Crystal record: Ba4FeTaO8 (Cmmm)

The starting structure is that of Sr4FeTaO8 (Cmmm), with Sr replaced by Ba.

VASP relaxed the atoms and the lattice in PBE+U, with PBE PAW potentials (O, Fe_pv, Ba_sv_GW, Ta_pv), a 520 eV cutoff, Gaussian smearing of 0.05 eV, U = 5.3 eV on Fe d and 4×3×3 k-points along the computed cell's own vectors. r2SCAN was run once at that geometry, with no U, from the same starting spins. The spins are collinear and spin–orbit coupling is left out, so no moment has an orbital part. An atom's moment is the part within a sphere round it, so the atoms' moments needn't add up to the cell's. In a test, such moments on V to Ni lay typically 0.2 to 0.4 μB from measured ordered moments. In a test, a search of spin orders like the one below ended with antiparallel spins for three in four known antiferromagnets, and with parallel ones for seven in eight ferromagnets.

Computing times, on virtual CPUs of a shared Intel Xeon server
Method | k-points | Work | Runs | Total CPU time
PBE+U (VASP) | 4×3×3 | 1 cell of 28 atoms, relaxed | 7 | 5.5 h
r2SCAN (VASP) | 4×3×3 | 1 cell of 28 atoms, fixed geometry | 1 | 1.9 h
A total includes any relaxation, mostly from another method's geometry, and further runs for band edges, spin states, other properties or references, whose cells and meshes can differ.

The PBE+U formation energy is against the pure elements, each relaxed by the same method but with no U on Fe. It includes the fitted corrections of Wang et al. (2021) that the Materials Project uses: −0.687 eV for each O and −2.256 eV for each Fe. In a test on known compounds, such values lay typically 0.05 eV per atom from measured enthalpies, and over 0.18 in one case of ten. It doesn't show whether the crystal is stable against other compounds.

The crystal is orthorhombic (Cmmm). Its 28-atom cell in JSON:
{"lattice_angstrom": [[-2.9024, 6.7, 0.0], [-5.8047, 0.0, -5.8019], [-5.8047, 0.0, 5.8019]], "species": ["O", "O", "O", "O", "O", "O", "O", "O", "O", "O", "O", "O", "O", "O", "O", "O", "Fe", "Fe", "Ba", "Ba", "Ba", "Ba", "Ba", "Ba", "Ba", "Ba", "Ta", "Ta"], "fractional": [[0.0, 0.2559, 0.9995], [0.0, 0.7441, 0.0005], [0.0, 0.5005, 0.2441], [0.0, 0.4995, 0.7559], [0.3061, 0.9235, 0.9235], [0.3038, 0.424, 0.924], [0.6962, 0.576, 0.076], [0.6939, 0.5765, 0.5765], [0.0, 0.7559, 0.4995], [0.0, 0.2441, 0.5005], [0.0, 0.0005, 0.7441], [0.0, 0.9995, 0.2559], [0.3061, 0.4235, 0.4235], [0.3038, 0.924, 0.424], [0.6962, 0.076, 0.576], [0.6939, 0.0765, 0.0765], [0.0, 0.0, 0.0], [0.0, 0.5, 0.5], [0.706, 0.8235, 0.8235], [0.7114, 0.3221, 0.8221], [0.2886, 0.6779, 0.1779], [0.294, 0.6765, 0.6765], [0.706, 0.3235, 0.3235], [0.7114, 0.8221, 0.3221], [0.2886, 0.1779, 0.6779], [0.294, 0.1765, 0.1765], [0.0, 0.5, 0.0], [0.0, 0.0, 0.5]]}

Spin moments in μB, in the same order of atoms:
PBE+U: 0.06 0.06 −0.06 −0.06 0.12 0.00 0.00 −0.12 −0.06 −0.06 0.06 0.06 −0.12 0.00 0.00 0.12 4.29 −4.29 0.00 0.00 0.00 0.00 0.00 0.00 0.00 0.00 0.00 0.00
r2SCAN: 0.08 0.08 −0.08 −0.08 0.16 0.00 0.00 −0.16 −0.08 −0.08 0.08 0.08 −0.16 0.00 0.00 0.16 4.12 −4.12 0.00 0.00 0.00 0.00 0.00 0.00 0.00 0.00 0.00 0.00

Property | Method and value
Net spin moment of the 28-atom cell | PBE+U gives 0.00 μB, r2SCAN gives 0.00 μB
Formation energy | PBE+U gives −3.038 eV/atom
Volume | PBE+U gives 16.12 Å³ per atom

In PBE+U the state given has antiparallel spins that cancel, and a gap at the computed k-points. Its spins started with sizes of 5 μB on Fe. The cell was doubled to hold this order. The crystal was first relaxed from a start with parallel spins, and two other patterns of signs were then tried at that geometry. The lower lay 2 meV per atom of Fe below the first state, so it was relaxed in its turn and is the one given. The first had parallel spins, with a net moment of 10.00 μB for this cell. So small a difference leaves the true order open. The relaxation kept the symmetry of the atoms and their starting spins. Any distortions of under 0.02 Å were then averaged out.